Crystal record: Cs2AgBiCl6 (P4/mmm)

This crystal was modelled from Cs2AuBiBr6 (P4/mmm; itself made from CsPbBr3 by substitution) by replacing Br by Cl, then replacing Au by Ag.

We optimised the atoms and lattice with plane-wave PBEsol in VASP, keeping the symmetry. For comparison we relaxed it with the machine-learned potential MACE-MPA-0.

Computing times, on virtual CPUs of a shared server
Method | k-points | Work | Runs | Total CPU time
PBEsol (VASP) | 6×6×3 | 6 cells of 10 atoms, relaxed | 50 | 2.7 h
MACE-MPA-0 | n/a | 6 cells of 10 atoms, relaxed, some with phonons and elastic constants | 126 | 0.7 min
This crystal was computed as one of a series. A total includes any relaxation, mostly from another method's geometry, and further runs for band edges, spin states, other properties or references, whose cells and meshes can differ.

A machine-learned potential finds that this structure, once disturbed, distorts and gains at least 18 meV per atom.

Property | PBEsol | MACE-MPA-0
Formation energy (eV/atom) | −1.329 | −1.428
Volume per atom (Å³) | 31.41 | 34.80
Bulk modulus (GPa) | n/a | 16

It has no band gap in PBEsol.

A sample of this composition has been made, with a cell that fits Fm-3m (Gao et al., 2024).

At 0 K, MACE-MPA-0 finds a vibration that is very soft or unstable.

The crystal is tetragonal, P4/mmm (No. 123), with a = 5.350 Å, c = 10.974 Å. Its sites are Cl 2f (0, 1/2, 0), 2h (1/2, 1/2, 0.2571), 2e (0, 1/2, 1/2); Cs 2g (0, 0, 0.2003); Ag 1c (1/2, 1/2, 0); Bi 1d (1/2, 1/2, 1/2). Ag has 6 Cl at 2.68 to 2.82 Å; Bi has 6 Cl at 2.67 to 2.68 Å.